Orthorhombic Ca5SSe4 from first principles

Ca5SSe4 was modelled from Mg5SSe4 (Immm) by replacing Mg by Ca.

Method
Structure relaxed by r2SCAN in the program VASP. Also run on that structure: the hybrid HSE06 (VASP). Relaxed separately: PBEsol (Quantum ESPRESSO).

Computing times, on virtual CPUs of a shared Intel Xeon server
Method | k-points | One run
r2SCAN (VASP) | 6×6×6 | not given
PBEsol (Quantum ESPRESSO) | 6×6×6 | 3.8 min on 6 CPUs
HSE06 (VASP) | 4×4×4 | not given
One run is the wall time to compute the 10-atom cell from scratch, at fixed geometry with those k-points, plus any analysis of its bands, orbitals and charges, which differs between methods.

The formation energy's elemental references include the S8 molecule. The thermal expansion is from quasi-harmonic theory to first order, for the perfect crystal. Against 74 measured crystals, r2SCAN's mean coefficient was typically 10% off, and one time in ten 30% or more. PBEsol's was no worse, at 9% and 21%. The phonons were computed in supercells, with k-meshes of their own. The learned potential's expansion is only a rough guide: typically 10% off PBEsol's, and at times a third or more.

Structure
The crystal is orthorhombic (Immm). Its primitive cell in extended XYZ format, in Å:
10
Lattice="-4.1666 0 0 0 5.9004 0 2.0833 -2.9502 -10.4259" pbc="T T T"
Ca 0 0 0
Ca -2.083 2.95 -6.24
Ca 0 0 -4.186
Ca -2.083 2.95 -2
Ca 0 0 -8.426
S 0 2.95 0
Se 0 2.95 -8.353
Se -2.083 0 -2.073
Se 0 2.95 -4.136
Se -2.083 0 -6.29

Properties
Band gap (eV): r2SCAN gives 2.54, HSE06 gives 3.07, PBEsol gives 1.88
Formation energy (eV/atom): r2SCAN gives −2.342, PBEsol gives −2.078
Volume per atom (Å³): r2SCAN gives 25.63, PBEsol gives 24.67
Mean linear thermal expansion coefficient at 300 K (10⁻⁶/K): r2SCAN gives 13.7, PBEsol gives 14.4

In r2SCAN the gap is indirect; the valence edge is mainly Se p; the conduction edge is mainly Ca d.

Stability
At 0 K, r2SCAN finds no imaginary vibration at the zone centre.